Relaxed structures: Ge5S2Se2Te

One point defect at a time was put into Ge5S2Se2Te: Ge vacancy (next to 4 S, 1 Se and 1 Te); Ge vacancy (next to 1 S, 3 Se and 2 Te); Se vacancy (site 2 of 2). The perfect cell has 30 atoms. Its lattice was held, and the atoms relaxed.

A neutral Ge vacancy (next to 4 S, 1 Se and 1 Te) in Ge5S2Se2Te (Cm), 30-atom cell, relaxed in PBEsol:
29
Lattice="6.7045 -5.8787 0.0812 6.7045 5.8787 0.0812 -4.7742 0 8.2629" pbc="T T T"
Ge 0.006 0 0.184
Se 5.054 -3.947 0.945
Se 5.066 0 0.865
Se 5.054 3.947 0.945
Ge 9.674 0 1.493
Ge 3.074 -1.912 1.585
Ge 3.074 1.912 1.585
Te 8.012 -1.984 2.563
Te 8.012 1.984 2.563
Te 1.409 0 2.669
Ge 5.88 -3.909 3.528
Ge 5.88 3.909 3.528
Ge 5.937 0 3.583
S 4.495 -2.032 4.343
S -2.293 0 4.254
S 4.495 2.032 4.343
Ge 2.26 -3.989 5.114
Ge 2.26 3.989 5.114
S 7.432 0 5.845
S 0.719 -2.192 5.862
S 0.719 2.192 5.862
Ge -1.208 0 6.487
Ge 5.548 -1.994 6.596
Ge 5.548 1.994 6.596
Se 3.966 -3.943 7.533
Se 3.801 0 7.479
Se 3.966 3.943 7.533
Ge 1.76 -1.942 8.118
Ge 1.76 1.942 8.118

A neutral Ge vacancy (next to 1 S, 3 Se and 2 Te) in Ge5S2Se2Te (Cm), 30-atom cell, relaxed in PBEsol:
29
Lattice="6.7045 -5.8787 0.0812 6.7045 5.8787 0.0812 -4.7742 0 8.2629" pbc="T T T"
Se 4.989 -3.919 0.938
Se 5.021 -0.024 0.888
Se 5.021 3.943 0.888
Ge 3.037 -1.944 1.64
Ge 9.742 -0.015 1.721
Te 1.338 0.096 2.53
Te 8.042 -2.056 2.611
Te 7.987 1.96 2.599
Ge 5.855 -3.919 3.44
Ge 6.03 -0.19 3.395
Ge 6.03 4.109 3.395
S -2.294 0.005 4.18
S 4.411 -1.964 4.261
S 4.265 1.96 4.462
Ge 2.495 0.168 5.069
Ge 2.495 3.752 5.069
Ge 2.322 -3.919 5.225
S 0.848 -2.029 5.903
S 0.908 1.96 5.875
S 7.553 0.07 5.984
Ge -1.298 0.038 6.51
Ge 5.406 -1.998 6.591
Ge 5.48 1.96 6.575
Se 3.871 -3.919 7.432
Se 3.897 -0.037 7.583
Se 3.897 3.956 7.583
Ge 1.753 -1.937 8.213
Ge 8.457 -0.022 8.294
Ge 1.749 1.96 8.295

A neutral Se vacancy (site 2 of 2) in Ge5S2Se2Te (Cm), 30-atom cell, relaxed in PBEsol:
29
Lattice="6.7045 -5.8787 0.0812 6.7045 5.8787 0.0812 -4.7742 0 8.2629" pbc="T T T"
Se 5.083 -3.858 0.911
Se 5.083 3.858 0.911
Ge 3.072 -1.932 1.609
Ge 3.072 1.932 1.609
Ge 9.909 0 1.84
Te 8.045 -1.947 2.634
Te 1.248 0 2.626
Te 8.045 1.947 2.634
Ge 5.177 0 2.938
Ge 5.865 -3.958 3.407
Ge 5.865 3.958 3.407
S -2.346 0 4.064
S 4.394 -1.839 4.37
S 4.394 1.839 4.37
Ge 2.419 -3.954 5.124
Ge 2.419 3.954 5.124
Ge 2.481 0 5.154
S 0.944 -2.024 5.908
S 0.944 2.024 5.908
S 7.669 0 5.998
Ge 5.486 -1.905 6.622
Ge 5.486 1.905 6.622
Ge -0.98 0 6.665
Se 4.039 -3.948 7.569
Se 3.917 0 7.613
Se 4.039 3.948 7.569
Ge 1.483 -1.533 8.189
Ge 1.483 1.533 8.189
Ge 8.573 0 8.282
